KAg3F6 (Cmmm)

This crystal was derived from KAg3Cl6 (Cmmm) by replacing Cl by F.

How was it computed?
The geometry is from r2SCAN (VASP, 520 eV cutoff) under symmetry constraints. Values from PBEsol (VASP) and the machine-learned potential PET-MAD-S 1.6 follow a separate relaxation.

Computing times, on virtual CPUs of a shared Intel Xeon server
Method | k-points | One run
r2SCAN (VASP) | 4×4×7 | not given
r2SCAN (GPAW) | 4×4×7 | 9 min on 8 CPUs
PBEsol (VASP) | 4×4×7 | not given
HLE17 (VASP) | 4×4×7 | not given
PET-MAD-S 1.6 | n/a | under 1 s on 1 CPU
One run is the wall time to compute the 10-atom cell from scratch, at fixed geometry with those k-points, plus any analysis of its bands, orbitals and charges, which differs between methods.

A machine-learned potential finds that this structure, once disturbed, distorts and gains at least 18 meV per atom. Relaxed with r2SCAN (GPAW) in place of r2SCAN (VASP), this cell has proportions that differ by 3%, so its geometry is uncertain. The density of states is a broadened average over interpolated bands, and can be 20% or more from the value at the Fermi level itself.

Where are the atoms?
The crystal is orthorhombic (Cmmm). Its primitive cell in JSON:
{"lattice_angstrom": [[3.9348, -5.8014, 0.0], [3.9348, 5.8014, 0.0], [0.0, 0.0, 3.5899]], "species": ["F", "F", "F", "F", "F", "F", "K", "Ag", "Ag", "Ag"], "fractional": [[0.8248, 0.1752, 0.5], [0.1752, 0.8248, 0.5], [0.8154, 0.5675, 0.0], [0.1846, 0.4325, 0.0], [0.5675, 0.8154, 0.0], [0.4325, 0.1846, 0.0], [0.0, 0.0, 0.0], [0.5, 0.5, 0.0], [0.0, 0.5, 0.5], [0.5, 0.0, 0.5]]}

What is known of its stability?
At 0 K, PET-MAD-S 1.6 finds it unstable, with imaginary vibration at the zone centre (down to 140i cm⁻¹).

What does the calculation predict?
Formation energy (eV/atom): r2SCAN gives −1.645, PBEsol gives −1.437, PET-MAD-S 1.6 gives −1.630
Volume per atom (Å³): r2SCAN gives 16.39, PBEsol gives 16.29, PET-MAD-S 1.6 gives 16.60
Density of states within 0.4 eV of E_F (states/eV per atom): r2SCAN gives 0.41, PBEsol gives 0.42

It has no band gap in r2SCAN, and the states at the Fermi level are mainly Ag d and F p.